Relaxed structures: LiMgBN2

In LiMgBN2, every Li atom was replaced by Na or K. Each began in the structure of LiMgBN2, and the atoms and the lattice relaxed within its symmetry.

LiMgBN2 (I-4m2), relaxed in r2SCAN (VASP):
{"group": "I-4m2", "cell": {"a": 3.757, "c": 8.871}, "sites": [["B", "2d", 0, 0.5, 0.75], ["Li", "2a", 0, 0, 0], ["Mg", "2b", 0, 0, 0.5], ["N", "4f", 0, 0.5, 0.5994]]}

LiMgBN2 (I-4m2), relaxed in LDA (GPAW):
{"group": "I-4m2", "cell": {"a": 3.726, "c": 8.813}, "sites": [["B", "2d", 0, 0.5, 0.75], ["Li", "2a", 0, 0, 0], ["Mg", "2b", 0, 0, 0.5], ["N", "4f", 0, 0.5, 0.5986]]}

LiMgBN2 (I-4m2), relaxed in BLYP (SIESTA):
{"group": "I-4m2", "cell": {"a": 3.863, "c": 8.987}, "sites": [["B", "2d", 0, 0.5, 0.75], ["Li", "2a", 0, 0, 0], ["Mg", "2b", 0, 0, 0.5], ["N", "4f", 0, 0.5, 0.5978]]}

NaMgBN2 (I-4m2), relaxed in LDA (GPAW):
{"group": "I-4m2", "cell": {"a": 4.028, "c": 8.784}, "sites": [["B", "2d", 0, 0.5, 0.75], ["Mg", "2b", 0, 0, 0.5], ["N", "4f", 0, 0.5, 0.5978], ["Na", "2a", 0, 0, 0]]}

NaMgBN2 (I-4m2), relaxed in BLYP (SIESTA):
{"group": "I-4m2", "cell": {"a": 4.168, "c": 9.011}, "sites": [["B", "2d", 0, 0.5, 0.75], ["Mg", "2b", 0, 0, 0.5], ["N", "4f", 0, 0.5, 0.5978], ["Na", "2a", 0, 0, 0]]}

KMgBN2 (I-4m2), unstable to distortion according to a learned potential, relaxed in LDA (GPAW):
{"group": "I-4m2", "cell": {"a": 4.426, "c": 8.936}, "sites": [["B", "2d", 0, 0.5, 0.75], ["K", "2a", 0, 0, 0], ["Mg", "2b", 0, 0, 0.5], ["N", "4f", 0, 0.5, 0.6002]]}

KMgBN2 (I-4m2), unstable to distortion according to a learned potential, relaxed in BLYP (SIESTA):
{"group": "I-4m2", "cell": {"a": 4.608, "c": 9.22}, "sites": [["B", "2d", 0, 0.5, 0.75], ["K", "2a", 0, 0, 0], ["Mg", "2b", 0, 0, 0.5], ["N", "4f", 0, 0.5, 0.6009]]}
